Relaxed structures: YSc2AlN4

Biaxial strain was applied to YSc2AlN4 in the (100) plane. Positive strain is tensile. Indices refer to the conventional cell of the ordered crystal (C2). The atoms and the rest of the lattice relaxed, so that the only stress is the imposed one.

YSc2AlN4 (C2), -1.5% biaxial strain in the (100) plane, relaxed in PBEsol (VASP):
{"group": "C2", "cell": {"a": 6.325, "b": 12.448, "c": 5.454, "beta": 124.15}, "sites": [["Al", "2b", 0, 0.1236, 0.5], ["Al", "2b", 0, 0.6159, 0.5], ["N", "4c", 0.2365, 0.2359, 0.4877], ["N", "4c", 0.2367, 0.3743, 0.9863], ["N", "4c", 0.2421, 0.1173, 0.9989], ["N", "4c", 0.2423, 0.5067, 0.4984], ["Sc", "2a", 0, 0.0002, 0], ["Sc", "2a", 0, 0.2416, 0], ["Sc", "2a", 0, 0.4977, 0], ["Sc", "2b", 0, 0.3732, 0.5], ["Y", "2a", 0, 0.7415, 0], ["Y", "2b", 0, 0.873, 0.5]]}

YSc2AlN4 (C2), -0.75% biaxial strain in the (100) plane, relaxed in PBEsol (VASP):
{"group": "C2", "cell": {"a": 6.325, "b": 12.543, "c": 5.496, "beta": 124.44}, "sites": [["Al", "2b", 0, 0.1235, 0.5], ["Al", "2b", 0, 0.6158, 0.5], ["N", "4c", 0.2366, 0.2358, 0.4877], ["N", "4c", 0.2369, 0.3744, 0.9864], ["N", "4c", 0.2424, 0.5067, 0.4986], ["N", "4c", 0.2425, 0.1173, 0.9993], ["Sc", "2a", 0, 0.0003, 0], ["Sc", "2a", 0, 0.2413, 0], ["Sc", "2a", 0, 0.4978, 0], ["Sc", "2b", 0, 0.3735, 0.5], ["Y", "2a", 0, 0.7415, 0], ["Y", "2b", 0, 0.8729, 0.5]]}

YSc2AlN4 (C2), +0.75% biaxial strain in the (100) plane, relaxed in PBEsol (VASP):
{"group": "C2", "cell": {"a": 6.325, "b": 12.732, "c": 5.534, "beta": 124.36}, "sites": [["Al", "2b", 0, 0.3764, 0.5], ["Al", "2b", 0, 0.8843, 0.5], ["N", "4c", 0.2429, 0.8827, 0.9998], ["N", "4c", 0.2438, 0.9933, 0.501], ["N", "4c", 0.2489, 0.2645, 0.5121], ["N", "4c", 0.2492, 0.1255, 0.9866], ["Sc", "2a", 0, 0.5019, 0], ["Sc", "2a", 0, 0.7595, 0], ["Sc", "2a", 0, 0.9996, 0], ["Sc", "2b", 0, 0.1258, 0.5], ["Y", "2a", 0, 0.2585, 0], ["Y", "2b", 0, 0.6272, 0.5]]}

YSc2AlN4 (C2), +1.5% biaxial strain in the (100) plane, relaxed in PBEsol (VASP):
{"group": "C2", "cell": {"a": 6.325, "b": 12.827, "c": 5.522, "beta": 123.85}, "sites": [["Al", "2b", 0, 0.3764, 0.5], ["Al", "2b", 0, 0.8843, 0.5], ["N", "4c", 0.2429, 0.8827, 0.9995], ["N", "4c", 0.2437, 0.9934, 0.5009], ["N", "4c", 0.2489, 0.2647, 0.512], ["N", "4c", 0.2491, 0.1253, 0.9867], ["Sc", "2a", 0, 0.5017, 0], ["Sc", "2a", 0, 0.7599, 0], ["Sc", "2a", 0, 0.9995, 0], ["Sc", "2b", 0, 0.1254, 0.5], ["Y", "2a", 0, 0.2584, 0], ["Y", "2b", 0, 0.6273, 0.5]]}

YSc2AlN4 (C2), +1.5% biaxial strain in the (100) plane, other dimensions held, relaxed in PBEsol (VASP):
{"group": "C2", "cell": {"a": 6.356, "b": 12.827, "c": 5.556, "beta": 124.18}, "sites": [["Al", "2b", 0, 0.3759, 0.5], ["Al", "2b", 0, 0.8848, 0.5], ["N", "4c", 0.2429, 0.8827, 0.9997], ["N", "4c", 0.2435, 0.9935, 0.5011], ["N", "4c", 0.2485, 0.2644, 0.512], ["N", "4c", 0.2493, 0.1254, 0.987], ["Sc", "2a", 0, 0.502, 0], ["Sc", "2a", 0, 0.7597, 0], ["Sc", "2a", 0, 0.9994, 0], ["Sc", "2b", 0, 0.1256, 0.5], ["Y", "2a", 0, 0.2585, 0], ["Y", "2b", 0, 0.6272, 0.5]]}
